Relaxed structures: Ba2MgAs2

In Ba2MgAs2, every Mg atom was replaced by Ca, Cu or Hg. Each began in the structure of Ba2MgAs2, and the atoms and the lattice relaxed within its symmetry.

Ba2MgAs2 (Cmc21), relaxed in r2SCAN (VASP):
{"group": "Cmc2_1", "cell": {"a": 4.595, "b": 17.382, "c": 8.188}, "sites": [["As", "4a", 0, 0.1674, 0.2834], ["As", "4a", 0, 0.4437, 0.1937], ["Ba", "4a", 0, 0.0418, 0.9977], ["Ba", "4a", 0, 0.2039, 0.6681], ["Mg", "4a", 0, 0.4073, 0.8557]]}

Ba2MgAs2 (Cmc21), relaxed in PBEsol (VASP):
{"group": "Cmc2_1", "cell": {"a": 4.548, "b": 17.159, "c": 8.091}, "sites": [["As", "4a", 0, 0.1693, 0.2816], ["As", "4a", 0, 0.4431, 0.1956], ["Ba", "4a", 0, 0.0421, 0.9986], ["Ba", "4a", 0, 0.2039, 0.6674], ["Mg", "4a", 0, 0.4072, 0.8554]]}

Ba2CaAs2 (Cmc21), relaxed in r2SCAN (VASP):
{"group": "Cmc2_1", "cell": {"a": 4.774, "b": 18.08, "c": 8.364}, "sites": [["As", "4a", 0, 0.1753, 0.2714], ["As", "4a", 0, 0.4433, 0.2039], ["Ba", "4a", 0, 0.0447, 0.0021], ["Ba", "4a", 0, 0.2029, 0.6631], ["Ca", "4a", 0, 0.4056, 0.8581]]}

Ba2CuAs2 (Cmc21), relaxed in PBEsol (VASP):
{"group": "Cmc2_1", "cell": {"a": 4.224, "b": 17.888, "c": 8.044}, "sites": [["As", "4a", 0, 0.1497, 0.2799], ["As", "4a", 0, 0.4154, 0.1862], ["Ba", "4a", 0, 0.0251, 0.9829], ["Ba", "4a", 0, 0.2241, 0.6469], ["Cu", "4a", 0, 0.379, 0.9027]]}

Ba2HgAs2 (Cmc21), relaxed in PBEsol (VASP):
{"group": "Cmc2_1", "cell": {"a": 4.57, "b": 17.185, "c": 8.003}, "sites": [["As", "4a", 0, 0.173, 0.2701], ["As", "4a", 0, 0.4374, 0.207], ["Ba", "4a", 0, 0.0363, 0.0052], ["Ba", "4a", 0, 0.2047, 0.663], ["Hg", "4a", 0, 0.4048, 0.8534]]}
